Crystal record: La2CdZnSb2O2 (P-4m2)

This crystal was modelled from La2CdZnAs2O2 (P-4m2) by replacing As by Sb.

The geometry is from PBEsol (VASP, 520 eV cutoff) under symmetry constraints. Single-point runs followed with the hybrid sX-LDA (VASP). Values from the hybrid HSE06 (VASP) and the machine-learned potential MACE-MPA-0 follow a separate relaxation.

Computing times, on virtual CPUs of a shared Intel Xeon server
Method | k-points | One run
PBEsol (VASP) | 7×7×3 | 2.1 min on 1 CPU
sX-LDA (VASP) | 4×4×2 | 7.8 min on 8 CPUs
HSE06 (VASP) | 4×4×2 | 5.4 min on 16 CPUs
MACE-MPA-0 | n/a | under 1 s on 1 CPU
One run is the wall time to compute the 8-atom cell from scratch, at fixed geometry with those k-points, plus any analysis of its bands, orbitals and charges, which differs between methods. Semilocal runs correct the energies, forces and stresses of HSE06 (VASP) for a coarse k-mesh, and a single run's time leaves them out.

Spin-orbit coupling is left out of the properties listed below, though the crystal holds Sb. sX-LDA is the LDA with full exact exchange under Thomas-Fermi (exponential) screening. This is VASP's form of it, with one range for all crystals, so its errors needn't be those of other published forms. sX-LDA typically makes a semiconductor's gap 0.5 eV too narrow. The HSE06 k-mesh is coarse, which can put its gap about 0.05 eV off.

Tetragonal, P-4m2 (No. 115), with a = 4.248 Å, c = 9.518 Å
O 1c (1/2, 1/2, 1/2), 1d (0, 0, 1/2)
Zn 1b (1/2, 1/2, 0)
Sb 2g (1/2, 0, 0.193)
Cd 1a (0, 0, 0)
La 2g (0, 1/2, 0.382)

La has 4 O at 2.40 Å.

Property | PBEsol | HSE06 | MACE-MPA-0 | sX-LDA
Band gap (eV) | 0.30 | 1.04 | n/a | 0.94
Formation energy (eV/atom) | −1.767 | −1.877 | −1.809 | n/a
Volume per atom (Å³) | 21.47 | 22.33 | 22.41 | n/a
Bulk modulus (GPa) | 65 | n/a | 65 | n/a
Harmonic-mean electron mass (m_e) | 0.190 | 0.196 | n/a | n/a
Harmonic-mean hole mass (m_e) | 0.27 | 0.30 | n/a | n/a
Shear modulus (GPa) | 24 | n/a | 26 | n/a

In PBEsol the gap is direct; the valence edge is mainly Sb p; the conduction edge is mainly Zn s and Cd s. PBEsol+D3(BJ) in the program GPAW has no result, as it didn't converge within the allowed steps. r2SCAN in the program GPAW has no result, as it didn't converge within the allowed steps.

At 0 K, PBEsol finds no imaginary vibration at the zone centre.